Relaxed structures: Ga2AlBN4

Shear strain was applied to Ga2AlBN4 between [100] and [001]. The strain is the decrease of the right angle between them, in hundredths of a radian. Only the atoms relaxed in the strained cells.

Ga2AlBN4 (P-42m), +0.75% shear strain between [100] and [001], relaxed in r2SCAN (VASP):
{"group": "P2", "cell": {"a": 4.253, "b": 4.253, "c": 4.253, "beta": 90.43}, "sites": [["Al", "1a", 0, 0.9996, 0], ["B", "1b", 0, 0.5007, 0.5], ["Ga", "1c", 0.5, 0.4988, 0], ["Ga", "1d", 0.5, 0.9994, 0.5], ["N", "2e", 0.2157, 0.2732, 0.2731], ["N", "2e", 0.216, 0.7275, 0.7273]]}

Ga2AlBN4 (P-42m), +0.75% shear strain between [100] and [001], relaxed in PBEsol (Quantum ESPRESSO):
{"group": "P2", "cell": {"a": 4.24, "b": 4.252, "c": 4.252, "beta": 90.43}, "sites": [["Al", "1a", 0, 0.9996, 0], ["B", "1b", 0, 0.5006, 0.5], ["Ga", "1c", 0.5, 0.4988, 0], ["Ga", "1d", 0.5, 0.9993, 0.5], ["N", "2e", 0.2154, 0.2746, 0.2745], ["N", "2e", 0.2158, 0.7262, 0.7261]]}

Ga2AlBN4 (P-42m), +0.75% shear strain between [100] and [001], relaxed in SCAN+rVV10 (VASP):
{"group": "P2", "cell": {"a": 4.244, "b": 4.244, "c": 4.245, "beta": 90.43}, "sites": [["Al", "1a", 0, 0.0006, 0], ["B", "1c", 0.5, 0.4996, 0], ["Ga", "1b", 0, 0.5006, 0.5], ["Ga", "1d", 0.5, 0.0003, 0.5], ["N", "2e", 0.2729, 0.2727, 0.7842], ["N", "2e", 0.2731, 0.7267, 0.2155]]}

Ga2AlBN4 (P-42m), +1.5% shear strain between [100] and [001], relaxed in r2SCAN (VASP):
{"group": "P2", "cell": {"a": 4.253, "b": 4.253, "c": 4.253, "beta": 90.86}, "sites": [["Al", "1a", 0, 0.9992, 0], ["B", "1b", 0, 0.5014, 0.5], ["Ga", "1c", 0.5, 0.4976, 0], ["Ga", "1d", 0.5, 0.9987, 0.5], ["N", "2e", 0.2156, 0.2736, 0.2733], ["N", "2e", 0.2162, 0.7279, 0.7276]]}

Ga2AlBN4 (P-42m), +1.5% shear strain between [100] and [001], relaxed in PBEsol (Quantum ESPRESSO):
{"group": "P2", "cell": {"a": 4.24, "b": 4.252, "c": 4.252, "beta": 90.86}, "sites": [["Al", "1a", 0, 0.9993, 0], ["B", "1b", 0, 0.5011, 0.5], ["Ga", "1c", 0.5, 0.4976, 0], ["Ga", "1d", 0.5, 0.9986, 0.5], ["N", "2e", 0.2152, 0.2751, 0.2748], ["N", "2e", 0.2159, 0.7266, 0.7263]]}

Ga2AlBN4 (P-42m), +1.5% shear strain between [100] and [001], relaxed in SCAN+rVV10 (VASP):
{"group": "P2", "cell": {"a": 4.244, "b": 4.244, "c": 4.245, "beta": 90.86}, "sites": [["Al", "1a", 0, 0.0011, 0], ["B", "1c", 0.5, 0.4988, 0], ["Ga", "1b", 0, 0.5019, 0.5], ["Ga", "1d", 0.5, 0.0008, 0.5], ["N", "2e", 0.2727, 0.2723, 0.784], ["N", "2e", 0.2733, 0.7264, 0.2153]]}

Ga2AlBN4 (P-42m), +2.25% shear strain between [100] and [001], relaxed in r2SCAN (VASP):
{"group": "P2", "cell": {"a": 4.253, "b": 4.253, "c": 4.253, "beta": 91.29}, "sites": [["Al", "1a", 0, 0.9989, 0], ["B", "1b", 0, 0.5022, 0.5], ["Ga", "1c", 0.5, 0.4964, 0], ["Ga", "1d", 0.5, 0.9981, 0.5], ["N", "2e", 0.2155, 0.274, 0.2735], ["N", "2e", 0.2163, 0.7283, 0.7278]]}

Ga2AlBN4 (P-42m), +2.25% shear strain between [100] and [001], relaxed in PBEsol (Quantum ESPRESSO):
{"group": "P2", "cell": {"a": 4.24, "b": 4.252, "c": 4.252, "beta": 91.29}, "sites": [["Al", "1a", 0, 0.9989, 0], ["B", "1b", 0, 0.5017, 0.5], ["Ga", "1c", 0.5, 0.4964, 0], ["Ga", "1d", 0.5, 0.9979, 0.5], ["N", "2e", 0.215, 0.2755, 0.275], ["N", "2e", 0.2161, 0.7271, 0.7266]]}

Ga2AlBN4 (P-42m), +2.25% shear strain between [100] and [001], relaxed in SCAN+rVV10 (VASP):
{"group": "P2", "cell": {"a": 4.244, "b": 4.244, "c": 4.245, "beta": 91.29}, "sites": [["Al", "1a", 0, 0.0014, 0], ["B", "1c", 0.5, 0.4975, 0], ["Ga", "1b", 0, 0.5044, 0.5], ["Ga", "1d", 0.5, 0.0012, 0.5], ["N", "2e", 0.2723, 0.2718, 0.7836], ["N", "2e", 0.2736, 0.7259, 0.2149]]}
